Computed properties of In2Ge4O11 (P-1)

The starting structure is that of Al2Si4O11 (P-1), with Al replaced by In and Si replaced by Ge.

r2SCAN+D3(BJ): meta-GGA DFT (VASP), gave the structure
PBE0@PBE: hybrid DFT (GPAW), at the r2SCAN+D3(BJ) geometry
rev-vdW-DF2: plane-wave DFT (VASP), relaxed for itself

Computing times, on virtual CPUs of a shared AMD EPYC server
Method | k-points | One run
r2SCAN+D3(BJ) (VASP) | 4×4×2 | not given
r2SCAN+D3(BJ) (GPAW) | 4×4×2 | 21 min on 8 CPUs
rev-vdW-DF2 (VASP) | 4×4×2 | not given
r2SCAN+rVV10 (VASP) | 4×4×2 | not given
PBE0@PBE (GPAW) | 2×3×1 | 82 s on 4 CPUs
One run is the wall time to compute the 17-atom cell from scratch, at fixed geometry with those k-points, plus any analysis of its bands, orbitals and charges, which differs between methods.

A machine-learned potential finds that this structure, once disturbed, distorts and gains at least 47 meV per atom.

Method | Band gap (eV) | Formation energy (eV/atom) | Volume per atom (Å³) | Harmonic-mean electron mass (m_e)
r2SCAN+D3(BJ) | 1.58 | −1.683 | 15.63 | 0.327
PBE0@PBE | 3.60 | n/a | n/a | n/a
rev-vdW-DF2 | 0.86 | −1.588 | 16.11 | 0.309

In r2SCAN+D3(BJ) the gap is nearly direct; the valence edge is mainly O p; the conduction edge is mainly Ge s and O s.

At 0 K, the machine-learned potential MACE-MPA-0+D3(BJ) finds it unstable, with imaginary vibration at the zone centre (down to 188i cm⁻¹).

The crystal is triclinic (P-1). Its primitive cell in fractional coordinates:
a, b, c = 5.705, 5.603, 9.556 Å; α, β, γ = 80.15°, 87.6°, 62.08°
O 0.5 0.5 0
O 0.9959 0.6252 0.8572
O 0.0041 0.3748 0.1428
O 0.4252 0.0476 0.8506
O 0.5748 0.9524 0.1494
O 0.2233 0.4496 0.6029
O 0.7767 0.5504 0.3971
O 0.676 0.892 0.6034
O 0.324 0.108 0.3966
O 0.1117 0.9923 0.6453
O 0.8883 0.0077 0.3547
Ge 0.0071 0.7398 0.6765
Ge 0.9929 0.2602 0.3235
Ge 0.3561 0.0935 0.6673
Ge 0.6439 0.9065 0.3327
In 0.6955 0.6971 0.9984
In 0.3045 0.3029 0.0016